Mn8Fe6CoNi (Cmmm)

Mn8Fe6CoNi was modelled from Mn4Fe3Co (Fmmm; itself made from Fe by substitution) by replacing 50% of the Co by Ni in an ordered pattern.

How was it computed?
Structure relaxed by r2SCAN in the program VASP. Relaxed separately: PBEsol (VASP) and the machine-learned potential MACE-MPA-0.

Computing times, on virtual CPUs of a shared AMD EPYC server
Method | k-points | One run
r2SCAN (VASP) | 6×6×6 | 22 min on 16 CPUs
PBEsol (VASP) | 6×6×6 | 7.2 min on 16 CPUs
v2-sregTM (VASP) | 6×6×6 | 19 min on 16 CPUs
MACE-MPA-0 | n/a | under 1 s on 1 CPU
One run is the wall time to compute the 16-atom cell from scratch, at fixed geometry with those k-points, plus any analysis of its bands, orbitals and charges, which differs between methods.

r2SCAN tends to overstate a metal's moments. The formation energy's elemental references include antiferromagnetic fcc Mn. The density of states is a broadened average over interpolated bands, and can be 20% or more from the value at the Fermi level itself. The spins were started parallel, and another order may lie lower.

Where are the atoms?
Orthorhombic, Cmmm (No. 65), with a = 8.231 Å, b = 8.356 Å, c = 6.144 Å
Mn 8n (0, 0.249, 0.251), 4e (1/4, 1/4, 0), 4f (1/4, 1/4, 1/2)
Fe 2a (0, 0, 0), 2c (0, 1/2, 1/2), 8o (0.254, 0, 0.245)
Ni 2d (0, 0, 1/2)
Co 2b (0, 1/2, 0)

What is known of its stability?
At 0 K, MACE-MPA-0 finds it unstable, with imaginary vibration at the zone centre (down to 58i cm⁻¹). In r2SCAN it is unstable against its elements.

What does the calculation predict?
Formation energy (eV/atom): r2SCAN gives 0.111, PBEsol gives 0.111, MACE-MPA-0 gives 0.088
Spin moment per atom (μB): r2SCAN gives 3.03, PBEsol gives 1.51
Volume per atom (Å³): r2SCAN gives 13.21, PBEsol gives 10.75, MACE-MPA-0 gives 11.25
Bulk modulus (GPa): MACE-MPA-0 gives 92
Density of states within 0.4 eV of E_F (states/eV per atom): r2SCAN gives 0.68, PBEsol gives 1.47

It has no band gap in r2SCAN, and the states at the Fermi level are mainly Fe d and Mn d. The force field MEAM disagrees on the bulk modulus, giving 160 GPa.